Pb4SiGe3 (Pmm2)

This crystal was built from Sn4SiGe3 (Pmm2; itself made from Ge by substitution) by replacing Sn by Pb.

How was it computed?
VASP relaxed the cell in r2SCAN, with PBE PAW potentials (Si, Ge_d, Pb_d), a 500 eV cutoff, Gaussian smearing of 0.1 eV. That geometry also served for the hybrid HSE06 (VASP). A copy was also relaxed with PBEsol (GPAW).

Computing times, on virtual CPUs of a shared Intel Xeon server
Method | k-points | One run
r2SCAN (VASP) | 8×8×3 | not given
PBEsol (GPAW) | 8×8×3 | 4.1 min on 2 CPUs
HSE06 (VASP) | 10×10×4 | not given
One run is the wall time to compute the 8-atom cell from scratch, at fixed geometry with those k-points, plus any analysis of its bands, orbitals and charges, which differs between methods. HSE06 (VASP) takes its exact exchange from every second k-point along each axis.

The cell's proportions changed by 50% as it relaxed. A machine-learned potential finds that this structure, once disturbed, distorts and gains at least 47 meV per atom. HSE06 tends to make a metal's bands too wide and its moments too large, so a GGA is often nearer to measurement. The density of states is a broadened average over interpolated bands, and can be 20% or more from the value at the Fermi level itself.

Where are the atoms?
The crystal is orthorhombic (Pmm2). Its primitive cell in JSON:
{"lattice_angstrom": [[3.9694, 0.0, 0.0], [0.0, 3.8158, 0.0], [0.0, 0.0, 15.9693]], "species": ["Si", "Ge", "Ge", "Ge", "Pb", "Pb", "Pb", "Pb"], "fractional": [[0.5, 0.5, 0.7673], [0.0, 0.0, 0.947], [0.5, 0.0, 0.6802], [0.0, 0.5, 0.8547], [0.5, 0.0, 0.0655], [0.5, 0.5, 0.2298], [0.0, 0.5, 0.3948], [0.0, 0.0, 0.5609]]}

What is known of its stability?
At 0 K, the machine-learned potential SevenNet-l3i5 finds a vibration that is very soft or unstable. In r2SCAN it is unstable against its elements.

What does the calculation predict?
Property | Method and value
Formation energy (eV/atom) | r2SCAN gives 0.228, PBEsol gives 0.256
Volume per atom (Å³) | r2SCAN gives 30.23, PBEsol gives 29.40
Density of states at E_F (states/eV per atom) | r2SCAN gives 0.45, HSE06 gives 0.36, PBEsol gives 0.47

It has no band gap in r2SCAN, and the states at the Fermi level are mainly Pb p and Ge p. It has none in HSE06 either.